Sc4Pt2PdLi (R-3m)

Sc4Pt2PdLi was built from Sc4Pt2PdCu (R-3m) by replacing Cu by Li.

We optimised the atoms and lattice with plane-wave r2SCAN in VASP, keeping the symmetry. For comparison we relaxed it with PBEsol (VASP) and the machine-learned potential PET-OMat-S.

Computing times, on virtual CPUs of a shared Intel Xeon server
Method | k-points | One run
r2SCAN (VASP) | 10×10×10 | not given
PBEsol (VASP) | 10×10×10 | not given
PET-OMat-S | n/a | under 1 s on 1 CPU
PBEsol+DMFT (w2dynamics) | 8×8×8 | 8.5 min on 8 CPUs
One run is the wall time to compute the 8-atom cell from scratch, at fixed geometry with those k-points, plus any analysis of its bands, orbitals and charges, which differs between methods. DMFT's k-points and times are for primitive cells, which can have fewer atoms, and one run covers its bands and all the iterations of its loop.

The density of states is a broadened average over interpolated bands, and can be 20% or more from the value at the Fermi level itself.

The crystal is trigonal, R-3m (No. 166, hexagonal axes), with a = 4.656 Å, c = 22.910 Å. Its sites are Sc 6c (0, 0, 0.1232), 6c (0, 0, 0.3728); Li 3b (0, 0, 1/2); Pd 3a (0, 0, 0); Pt 6c (0, 0, 0.2464).

Formation energy (eV/atom): r2SCAN gives −0.981, PBEsol gives −0.896, PET-OMat-S gives −0.920
Volume per atom (Å³): r2SCAN gives 17.92, PBEsol gives 17.44, PET-OMat-S gives 18.13
Bulk modulus (GPa): PET-OMat-S gives 102
Density of states at E_F (states/eV per atom): r2SCAN gives 0.71, PBEsol gives 0.81

It has no band gap in r2SCAN. Dynamical mean-field theory (PBEsol+DMFT in w2dynamics; U = 5.1 eV and J = 0.7 eV on Pd d) describes the paramagnet at 600 K. Such results depend on U and J. The paramagnet is a Fermi liquid. It has a mass enhancement of 1.0 and no large unscreened d moment.

At 0 K, PET-OMat-S finds no imaginary vibration in a supercell of 64 atoms.